Relaxed structures: Ga7AlP4As4

In Ga7AlP4As4, every As atom was replaced by Sb or Bi. Each began in the structure of Ga7AlP4As4, and the atoms and the lattice relaxed within its symmetry.

Ga7AlP4As4 (R3m), relaxed in PBEsol (VASP):
{"group": "R3m", "cell": {"a": 3.925, "c": 76.937}, "sites": [["Al", "3a", 0, 0, 0.2488], ["As", "3a", 0, 0, 0.5933], ["As", "3a", 0, 0, 0.7194], ["As", "3a", 0, 0, 0.8431], ["As", "3a", 0, 0, 0.9695], ["Ga", "3a", 0, 0, 0.0013], ["Ga", "3a", 0, 0, 0.125], ["Ga", "3a", 0, 0, 0.375], ["Ga", "3a", 0, 0, 0.4987], ["Ga", "3a", 0, 0, 0.6251], ["Ga", "3a", 0, 0, 0.7512], ["Ga", "3a", 0, 0, 0.8749], ["P", "3a", 0, 0, 0.0943], ["P", "3a", 0, 0, 0.218], ["P", "3a", 0, 0, 0.3444], ["P", "3a", 0, 0, 0.4681]]}

Ga7AlP4Sb4 (R3m), relaxed in PBEsol (VASP):
{"group": "R3m", "cell": {"a": 4.09, "c": 80.424}, "sites": [["Al", "3a", 0, 0, 0.754], ["Ga", "3a", 0, 0, 0.1253], ["Ga", "3a", 0, 0, 0.2463], ["Ga", "3a", 0, 0, 0.375], ["Ga", "3a", 0, 0, 0.504], ["Ga", "3a", 0, 0, 0.6251], ["Ga", "3a", 0, 0, 0.8751], ["Ga", "3a", 0, 0, 0.9961], ["P", "3a", 0, 0, 0.5332], ["P", "3a", 0, 0, 0.6543], ["P", "3a", 0, 0, 0.7833], ["P", "3a", 0, 0, 0.9045], ["Sb", "3a", 0, 0, 0.0291], ["Sb", "3a", 0, 0, 0.1581], ["Sb", "3a", 0, 0, 0.2792], ["Sb", "3a", 0, 0, 0.4075]]}

Ga7AlP4Bi4 (R3m), relaxed in PBEsol (VASP):
{"group": "R3m", "cell": {"a": 4.14, "c": 82.666}, "sites": [["Al", "3a", 0, 0, 0.7554], ["Bi", "3a", 0, 0, 0.0283], ["Bi", "3a", 0, 0, 0.1583], ["Bi", "3a", 0, 0, 0.2783], ["Bi", "3a", 0, 0, 0.408], ["Ga", "3a", 0, 0, 0.1252], ["Ga", "3a", 0, 0, 0.2452], ["Ga", "3a", 0, 0, 0.3754], ["Ga", "3a", 0, 0, 0.5053], ["Ga", "3a", 0, 0, 0.6253], ["Ga", "3a", 0, 0, 0.8751], ["Ga", "3a", 0, 0, 0.995], ["P", "3a", 0, 0, 0.5337], ["P", "3a", 0, 0, 0.6537], ["P", "3a", 0, 0, 0.7839], ["P", "3a", 0, 0, 0.9039]]}

Ga7AlP4Sb4 (R3m), held on the lattice of Ga7AlP4As4, relaxed in r2SCAN (VASP):
{"group": "R3m", "cell": {"a": 3.931, "c": 77.035}, "sites": [["Al", "3a", 0, 0, 0.2459], ["Ga", "3a", 0, 0, 0.004], ["Ga", "3a", 0, 0, 0.125], ["Ga", "3a", 0, 0, 0.3749], ["Ga", "3a", 0, 0, 0.4959], ["Ga", "3a", 0, 0, 0.625], ["Ga", "3a", 0, 0, 0.7539], ["Ga", "3a", 0, 0, 0.8748], ["P", "3a", 0, 0, 0.0954], ["P", "3a", 0, 0, 0.2164], ["P", "3a", 0, 0, 0.3455], ["P", "3a", 0, 0, 0.4666], ["Sb", "3a", 0, 0, 0.5926], ["Sb", "3a", 0, 0, 0.721], ["Sb", "3a", 0, 0, 0.842], ["Sb", "3a", 0, 0, 0.9711]]}

Ga7AlP4Sb4 (R3m), held on the lattice of Ga7AlP4As4, relaxed in PBEsol (VASP):
{"group": "R3m", "cell": {"a": 3.925, "c": 76.919}, "sites": [["Al", "3a", 0, 0, 0.7543], ["Ga", "3a", 0, 0, 0.1252], ["Ga", "3a", 0, 0, 0.246], ["Ga", "3a", 0, 0, 0.3749], ["Ga", "3a", 0, 0, 0.5043], ["Ga", "3a", 0, 0, 0.6251], ["Ga", "3a", 0, 0, 0.875], ["Ga", "3a", 0, 0, 0.9957], ["P", "3a", 0, 0, 0.5336], ["P", "3a", 0, 0, 0.6545], ["P", "3a", 0, 0, 0.7839], ["P", "3a", 0, 0, 0.9047], ["Sb", "3a", 0, 0, 0.0287], ["Sb", "3a", 0, 0, 0.158], ["Sb", "3a", 0, 0, 0.2788], ["Sb", "3a", 0, 0, 0.4074]]}
